Relaxed structures: GaCl3

In GaCl3 at 2 GPa, every Ga atom was replaced by Al, Sc, V or In. Each began in the structure of GaCl3, and the atoms and the lattice relaxed at 2 GPa within its symmetry.

GaCl3 (P-1), at 2 GPa, relaxed in rev-vdW-DF2 (VASP):
{"group": "P-1", "cell": {"a": 6.162, "b": 6.178, "c": 6.672, "alpha": 62.46, "beta": 62.93, "gamma": 60.98}, "sites": [["Cl", "2i", 0.0875, 0.7632, 0.2314], ["Cl", "2i", 0.2539, 0.5599, 0.7432], ["Cl", "2i", 0.3881, 0.0921, 0.2667], ["Ga", "2i", 0.2563, 0.86, 0.8126]]}

AlCl3 (C2/c), at 2 GPa, relaxed in rev-vdW-DF2 (VASP):
{"group": "C2/c", "cell": {"a": 10.858, "b": 6.236, "c": 6.335, "beta": 123.62}, "sites": [["Al", "4e", 0, 0.1019, 0.25], ["Cl", "4e", 0, 0.4374, 0.25], ["Cl", "8f", 0.1618, 0.0748, 0.7115]]}

ScCl3 (C2/m), at 2 GPa, relaxed in rev-vdW-DF2 (VASP):
{"group": "C2/m", "cell": {"a": 10.998, "b": 4.924, "c": 3.587, "beta": 109.03}, "sites": [["Cl", "2d", 0, 0.5, 0.5], ["Cl", "4i", 0.1641, 0, 0.164], ["Sc", "2c", 0, 0, 0.5]]}

VCl3 (C2/c), at 2 GPa, spin-polarized, relaxed in rev-vdW-DF2 (VASP):
{"group": "C2/c", "cell": {"a": 11.286, "b": 5.854, "c": 6.572, "beta": 124.86}, "sites": [["Cl", "4e", 0, 0.4607, 0.75], ["Cl", "8f", 0.1643, 0.064, 0.6292], ["V", "4e", 0, 0.0899, 0.75]]}

InCl3 (Immm), at 2 GPa, relaxed in rev-vdW-DF2 (VASP):
{"group": "Immm", "cell": {"a": 3.631, "b": 5.064, "c": 10.372}, "sites": [["Cl", "2c", 0, 0, 0.5], ["Cl", "4i", 0, 0, 0.1689], ["In", "2b", 0, 0.5, 0.5]]}
